Relaxed structures: Rb4GaVF12

One point defect at a time was put into Rb4GaVF12: F vacancy (5-fold site); Rb interstitial; O interstitial. The perfect cell has 36 atoms. Its lattice was held, and the atoms relaxed.

A neutral Rb interstitial in Rb4GaVF12 (P-3m1), 36-atom cell, spin-polarized, relaxed in PBEsol:
37
Lattice="5.9133 0 0 -2.9566 5.1211 0 0 0 20.371" pbc="T T T"
Rb 2.19 2.15 0.402
F -2.354 4.773 0.521
F -0.741 1.977 0.631
F 0.874 4.775 0.631
Rb -0.93 3.951 2.319
F 5.625 0.166 4.433
F 2.219 0.26 4.71
F 3.841 3.069 4.71
Rb 0.914 2.886 4.775
V -2.145 4.652 5.729
F 0.69 1.086 6.649
F 2.361 3.981 6.649
F -0.898 3.932 6.778
Rb 3.472 1.41 7.482
F 1.746 0.559 9.337
F 3.345 3.329 9.337
F 4.938 0.563 9.365
Rb 0.407 3.179 9.418
Ga -2.577 4.902 10.429
F 0.388 1.358 11.506
Rb 3.295 1.512 11.451
F -1.225 4.121 11.497
F 1.974 4.106 11.506
Rb 0.222 3.286 13.404
F 4.639 0.736 13.878
F 1.255 0.76 14.354
F 2.926 3.654 14.354
V 5.696 0.126 15.163
F -0.397 1.713 16.01
F 1.275 4.608 16.01
F -2.117 4.636 16.475
Rb 2.4 2.028 16.76
Rb -0.686 3.81 18.724
F 3.785 1.229 18.822
F 0.597 1.254 18.795
F 2.169 3.977 18.795
Ga 5.156 0.437 19.837

A neutral O interstitial in Rb4GaVF12 (P-3m1), 36-atom cell, relaxed in PBEsol:
37
Lattice="5.9133 0 0 -2.9566 5.1211 0 0 0 20.371" pbc="T T T"
Rb 2.916 1.606 0.925
F 1.55 4.235 0.95
F -0.048 1.473 0.952
F -1.646 4.234 0.963
Rb -0.039 3.31 2.894
F 1.243 0.625 3.645
F 4.595 0.593 3.841
F 2.777 3.509 3.882
V -2.899 5.041 4.763
O 0.541 1.614 5.504
F -1.601 4.184 5.659
F 1.938 4.806 6.131
F -0.07 1.946 6.746
Rb 2.954 1.697 7.309
F 1.37 0.746 9.263
F 4.554 0.77 9.272
F 2.949 3.529 9.257
Rb 0.005 3.401 9.37
Ga 2.958 5.097 10.351
F 0.013 1.544 11.442
Rb 2.957 1.682 11.404
F -1.601 4.303 11.443
F 1.598 4.315 11.444
Rb -0.005 3.377 13.386
F 1.26 0.682 14.298
F 4.629 0.684 14.272
F 2.944 3.6 14.252
V 2.934 5.054 15.29
F -0.033 1.386 16.324
F -1.718 4.303 16.303
F 1.65 4.304 16.277
Rb 2.918 1.614 17.237
F 4.514 0.684 19.147
F 1.323 0.684 19.158
Rb -0.043 3.315 19.208
F 2.919 3.451 19.153
Ga 2.914 5.021 20.242
